Relaxed structures: MoSeTe

The amount of Sb in MoSeTe was varied, by putting it in place of one Mo atom (next to 2 Mo, 2 Se and 4 Te) in cells of 24 and 12 atoms. In each cell the atoms and the lattice relaxed.

MoSeTe (Pm), relaxed in PBE+D3(BJ) (VASP):
{"group": "Pm", "cell": {"a": 6.143, "b": 3.348, "c": 13.135, "beta": 96.09}, "sites": [["Mo", "1a", 0.1748, 0, 0.009], ["Mo", "1a", 0.6991, 0, 0.4889], ["Mo", "1b", 0.3117, 0.5, 0.4987], ["Mo", "1b", 0.8111, 0.5, 0.9907], ["Se", "1a", 0.0586, 0, 0.3916], ["Se", "1a", 0.8877, 0, 0.8561], ["Se", "1b", 0.5555, 0.5, 0.3549], ["Se", "1b", 0.9554, 0.5, 0.5974], ["Te", "1a", 0.4636, 0, 0.6508], ["Te", "1a", 0.589, 0, 0.1148], ["Te", "1b", 0.1007, 0.5, 0.1619], ["Te", "1b", 0.3927, 0.5, 0.8851]]}

Sb substituting for Mo (next to 2 Mo, 2 Se and 4 Te) in MoSeTe (Pm), 12.5% Sb, relaxed in PBE+D3(BJ) (VASP):
24
Lattice="0 -6.7638 0 6.158 -3.3819 0.2321 -0.4371 3.3819 13.2329" pbc="T T T"
Mo 0.703 -6.859 0.135
Mo 0.703 -3.287 0.135
Te 2.985 -6.776 1.754
Te 2.985 -3.37 1.754
Te 0.604 -5.073 2.301
Te 6.04 -5.073 2.383
Se 3.787 -5.073 4.877
Se 3.834 -1.691 4.862
Se 0.7 -3.374 5.231
Se 0.7 -0.008 5.231
Mo 4.449 -6.763 6.629
Mo 4.449 -3.382 6.629
Mo 2.04 -5.073 6.686
Mo 2.057 -1.691 6.678
Se 5.822 -5.073 8.1
Se 5.818 -1.691 8.091
Te 2.698 -3.379 8.685
Te 2.698 -0.002 8.685
Se 4.988 -3.151 11.451
Se 4.988 -0.231 11.451
Te 1.627 1.691 11.695
Te 1.775 -1.691 11.866
Sb 4.232 -5.073 13.124
Mo 4.13 -1.691 13.376

Sb substituting for Mo (next to 2 Mo, 2 Se and 4 Te) in MoSeTe (Pm), 25% Sb, relaxed in PBE+D3(BJ) (VASP) (doubtful):
12
Lattice="0 -3.3909 0 -6.1147 0 -0.1823 0.5357 0 -13.3631" pbc="T T T"
Mo -4.935 0 -13.406
Te -2.764 0 -11.652
Te -5.336 -1.695 -11.224
Se -1.86 -1.695 -8.621
Se -4.956 0 -8.227
Mo -1.229 0 -6.861
Mo -3.602 -1.695 -6.781
Se 0.146 -1.695 -5.414
Te -2.947 0 -4.779
Se -0.372 0 -2.331
Te -4.098 -1.695 -1.704
Sb -1.522 -1.695 -0.273
